Orthorhombic AgCuNiO2 from first principles

The starting structure is that of LiCu2O2 (Pnma), with the Cu on one of its sites replaced by Ni, and Li replaced by Ag.

Method
VASP relaxed the atoms and the lattice in PBE+U, with PBE PAW potentials (O, Ni_pv, Cu, Ag), a 520 eV cutoff, Gaussian smearing of 0.05 eV, U = 6.2 eV on Ni d and 3×8×2 k-points along the computed cell's own vectors. r2SCAN was run once at that geometry, with no U, from the same starting spins. The spins are collinear and spin–orbit coupling is left out, so no moment has an orbital part. An atom's moment is the part within a sphere round it, so the atoms' moments needn't add up to the cell's. In a test, such moments on V to Ni lay typically 0.2 to 0.4 μB from measured ordered moments. In a test, a search of spin orders like the one below ended with antiparallel spins for three in four known antiferromagnets, and with parallel ones for seven in eight ferromagnets.

Computing times, on virtual CPUs of a shared Intel Xeon server
Method | k-points | Work | Runs | Total CPU time
PBE+U (VASP) | 3×8×2 | 1 cell of 20 atoms, relaxed | 8 | 7.2 h
r2SCAN (VASP) | 3×8×2 | 1 cell of 20 atoms, fixed geometry | 1 | 2.8 h
A total includes any relaxation, mostly from another method's geometry, and further runs for band edges, spin states, other properties or references, whose cells and meshes can differ.

The atoms moved far, or the cell changed much in shape, as it relaxed. So its bonds may not be those of the starting structure. In a metal, r2SCAN tends to overstate moments. The PBE+U formation energy is against the pure elements, each relaxed by the same method but with no U on Ni. It includes the fitted corrections of Wang et al. (2021) that the Materials Project uses: −0.687 eV for each O and −2.541 eV for each Ni. In a test on known compounds, such values lay typically 0.05 eV per atom from measured enthalpies, and over 0.18 in one case of ten. It doesn't show whether the crystal is stable against other compounds.

Structure
The crystal is orthorhombic, Pnma (No. 62), with a = 7.809 Å, b = 2.984 Å, c = 11.022 Å. These and the sites are of the conventional cell, and the computed one has 20 atoms.

Element | Site | Position | Spin moment in PBE+U (μB) | Spin moment in r2SCAN (μB)
O | 4c | 0.0408, 1/4, 0.1196 | 0.14 | 0.21
O | 4c | 0.2119, 1/4, 0.4262 | 0.14 | 0.22
Ni | 4c | 0.1075, 1/4, 0.2781 | 1.39 | 0.94
Cu | 4c | 0.1240, 1/4, 0.9001 | 0.35 | 0.50
Ag | 4c | 0.1590, 1/4, 0.6305 | 0.00 | 0.00

Results
Net spin moment of the 20-atom cell: PBE+U gives 8.03 μB, r2SCAN gives 7.54 μB
Formation energy: PBE+U gives −0.449 eV/atom
Volume: PBE+U gives 12.84 Å³ per atom

In PBE+U the state given has parallel spins, and no gap or one of under 0.1 eV. Its spins started with sizes of 3 μB on Ni and 1 μB on Cu. The crystal was first relaxed from a start with parallel spins, and two other patterns of signs were then tried at that geometry. The first state is the one given. The nearest other had antiparallel spins that cancel, and lay 8 meV per atom of Cu or Ni above it. So small a difference leaves the true order open. The relaxation kept the symmetry of the atoms and their starting spins. Any distortions of under 0.02 Å were then averaged out.